Relaxed structures: PtSe2

Sheets with different numbers of (0001) layers were taken from layered PtSe2, stacked as in the bulk. Each sheet stands free in vacuum, and its atoms and in-plane lattice relaxed.

PtSe2 (R-3m), relaxed in r2SCAN+rVV10:
{"group": "R-3m", "cell": {"a": 3.708, "c": 33.196}, "sites": [["Pt", "6c", 0, 0, 0.0804], ["Se", "6c", 0, 0, 0.2131], ["Se", "6c", 0, 0, 0.3745]]}

A sheet of PtSe2 (R-3m), 1 layer, relaxed in r2SCAN+rVV10:
3
Lattice="3.6844 0 0 -1.8422 3.1908 0 0 0 15.6673" pbc="T T F"
Se 0 2.127 6.505
Pt 0 0 7.83
Se 1.842 1.064 9.155

A sheet of PtSe2 (R-3m), 1 layer, relaxed in rVV10:
3
Lattice="3.7621 0 0 -1.881 3.258 0 0 0 15.6673" pbc="T T F"
Se 0 2.172 6.48
Pt 0 0 7.83
Se 1.881 1.086 9.181

A sheet of PtSe2 (R-3m), 2 layers, relaxed in r2SCAN+rVV10:
6
Lattice="3.6874 0 0 -1.8437 3.1934 0 0 0 21.3003" pbc="T T F"
Se 0 2.129 6.428
Pt 0 0 7.755
Se 1.844 1.064 9.078
Se 0 0 12.222
Pt 1.844 1.064 13.545
Se 0 2.129 14.872

A sheet of PtSe2 (R-3m), 2 layers, relaxed in rVV10:
6
Lattice="3.767 0 0 -1.8835 3.2623 0 0 0 21.3003" pbc="T T F"
Se 0 2.175 6.43
Pt 0 0 7.782
Se 1.884 1.087 9.13
Se 0 0 12.171
Pt 1.884 1.087 13.519
Se 0 2.175 14.871

A sheet of PtSe2 (R-3m), 3 layers, relaxed in r2SCAN+rVV10:
9
Lattice="3.6986 0 0 -1.8493 3.2031 0 0 0 26.5378" pbc="T T F"
Se 0 2.135 6.377
Pt 0 0 7.698
Se 1.849 1.068 9.015
Se 0 0 12.128
Pt 1.849 1.068 13.454
Se 0 2.135 14.763
Se 0 0 17.543
Pt 1.849 1.068 18.85
Se 0 2.135 20.176

A sheet of PtSe2 (R-3m), 3 layers, relaxed in rVV10:
9
Lattice="3.7831 0 0 -1.8915 3.2763 0 0 0 26.5378" pbc="T T F"
Se 0 2.184 6.421
Pt 0 0 7.765
Se 1.892 1.092 9.105
Se 0 0 12.122
Pt 1.892 1.092 13.473
Se 0 2.184 14.805
Se 0 0 17.434
Pt 1.892 1.092 18.763
Se 0 2.184 20.114

A sheet of PtSe2 (R-3m), 5 layers, relaxed in r2SCAN+rVV10:
15
Lattice="3.7022 0 0 -1.8511 3.2062 0 0 0 37.4083" pbc="T T F"
Se 0 2.137 6.269
Pt 0 0 7.588
Se 1.851 1.069 8.903
Se 0 0 12.015
Pt 1.851 1.069 13.338
Se 0 2.137 14.646
Se 0 0 17.396
Pt 1.851 1.069 18.703
Se 0 2.137 20.027
Se 1.851 1.069 23.125
Pt 0 2.137 24.448
Se 0 0 25.756
Se 1.851 1.069 28.53
Pt 0 2.137 29.835
Se 0 0 31.159

A sheet of PtSe2 (R-3m), 5 layers, relaxed in rVV10:
15
Lattice="3.7895 0 0 -1.8947 3.2818 0 0 0 37.4083" pbc="T T F"
Se 0 2.188 6.424
Pt 0 0 7.765
Se 1.895 1.094 9.101
Se 0 0 12.107
Pt 1.895 1.094 13.456
Se 0 2.188 14.784
Se 0 0 17.365
Pt 1.895 1.094 18.693
Se 0 2.188 20.041
Se 1.895 1.094 23.019
Pt 0 2.188 24.367
Se 0 0 25.696
Se 1.895 1.094 28.308
Pt 0 2.188 29.633
Se 0 0 30.981
